Relaxed structures: CdSnAs2

Biaxial strain was applied to CdSnAs2 in the (110) plane. Positive strain is tensile. The atoms and the rest of the lattice relaxed, so that the only stress is the imposed one.

CdSnAs2 (I-42d), relaxed in PBEsol (VASP):
{"group": "I-42d", "cell": {"a": 6.109, "c": 12.012}, "sites": [["As", "8d", 0.2486, 0.25, 0.625], ["Cd", "4a", 0, 0, 0], ["Sn", "4b", 0, 0, 0.5]]}

CdSnAs2 (I-42d), relaxed in WC (GPAW):
{"group": "I-42d", "cell": {"a": 6.101, "c": 12.003}, "sites": [["As", "8d", 0.2492, 0.75, 0.625], ["Cd", "4a", 0, 0, 0], ["Sn", "4b", 0, 0, 0.5]]}

CdSnAs2 (I-42d), -1.5% biaxial strain in the (110) plane, relaxed in PBEsol (VASP):
{"group": "Fdd2", "cell": {"a": 8.51, "b": 8.747, "c": 11.831}, "sites": [["As", "16b", 0.0002, 0.2489, 0.8737], ["Cd", "8a", 0, 0, 0.2518], ["Sn", "8a", 0, 0, 0.7509]]}

CdSnAs2 (I-42d), -1.5% biaxial strain in the (110) plane, relaxed in r2SCAN (VASP):
{"group": "Fdd2", "cell": {"a": 8.561, "b": 8.795, "c": 11.85}, "sites": [["As", "16b", 0.0017, 0.2472, 0.8737], ["Cd", "8a", 0, 0, 0.2518], ["Sn", "8a", 0, 0, 0.7507]]}

CdSnAs2 (I-42d), -0.75% biaxial strain in the (110) plane, relaxed in PBEsol (VASP):
{"group": "Fdd2", "cell": {"a": 8.575, "b": 8.692, "c": 11.921}, "sites": [["As", "16b", 0.0004, 0.2491, 0.8744], ["Cd", "8a", 0, 0, 0.2509], ["Sn", "8a", 0, 0, 0.7504]]}

CdSnAs2 (I-42d), -0.75% biaxial strain in the (110) plane, relaxed in r2SCAN (VASP):
{"group": "Fdd2", "cell": {"a": 8.626, "b": 8.742, "c": 11.94}, "sites": [["As", "16b", 0.0021, 0.2474, 0.8744], ["Cd", "8a", 0, 0, 0.2508], ["Sn", "8a", 0, 0, 0.7504]]}

CdSnAs2 (I-42d), +0.75% biaxial strain in the (110) plane, relaxed in PBEsol (VASP):
{"group": "Fdd2", "cell": {"a": 8.591, "b": 8.705, "c": 12.101}, "sites": [["As", "16b", 0.0005, 0.249, 0.6244], ["Cd", "8a", 0, 0, 0.0008], ["Sn", "8a", 0, 0, 0.5004]]}

CdSnAs2 (I-42d), +0.75% biaxial strain in the (110) plane, relaxed in r2SCAN (VASP):
{"group": "Fdd2", "cell": {"a": 8.643, "b": 8.756, "c": 12.121}, "sites": [["As", "16b", 0.0022, 0.2526, 0.8756], ["Cd", "8a", 0, 0, 0.9993], ["Sn", "8a", 0, 0, 0.4996]]}

CdSnAs2 (I-42d), +1.5% biaxial strain in the (110) plane, relaxed in PBEsol (VASP):
{"group": "Fdd2", "cell": {"a": 8.542, "b": 8.77, "c": 12.191}, "sites": [["As", "16b", 0.0003, 0.2488, 0.6239], ["Cd", "8a", 0, 0, 0.0016], ["Sn", "8a", 0, 0, 0.5007]]}

CdSnAs2 (I-42d), +1.5% biaxial strain in the (110) plane, relaxed in WC (GPAW):
{"group": "Fdd2", "cell": {"a": 8.53, "b": 8.757, "c": 12.184}, "sites": [["As", "16b", 0.0001, 0.249, 0.3761], ["Cd", "8a", 0, 0, 0.9983], ["Sn", "8a", 0, 0, 0.4994]]}

CdSnAs2 (I-42d), +1.5% biaxial strain in the (110) plane, relaxed in r2SCAN (VASP):
{"group": "Fdd2", "cell": {"a": 8.597, "b": 8.821, "c": 12.211}, "sites": [["As", "16b", 0.002, 0.2471, 0.6239], ["Cd", "8a", 0, 0, 0.0015], ["Sn", "8a", 0, 0, 0.5007]]}

CdSnAs2 (I-42d), +1.5% biaxial strain in the (110) plane, other dimensions held, relaxed in PBEsol (VASP):
{"group": "Fdd2", "cell": {"a": 8.64, "b": 8.77, "c": 12.191}, "sites": [["As", "16b", 0.0007, 0.2488, 0.6244], ["Cd", "8a", 0, 0, 0.0008], ["Sn", "8a", 0, 0, 0.5004]]}

CdSnAs2 (I-42d), +1.5% biaxial strain in the (110) plane, other dimensions held, relaxed in r2SCAN (VASP):
{"group": "Fdd2", "cell": {"a": 8.691, "b": 8.821, "c": 12.211}, "sites": [["As", "16b", 0.0024, 0.2471, 0.6244], ["Cd", "8a", 0, 0, 0.0007], ["Sn", "8a", 0, 0, 0.5004]]}
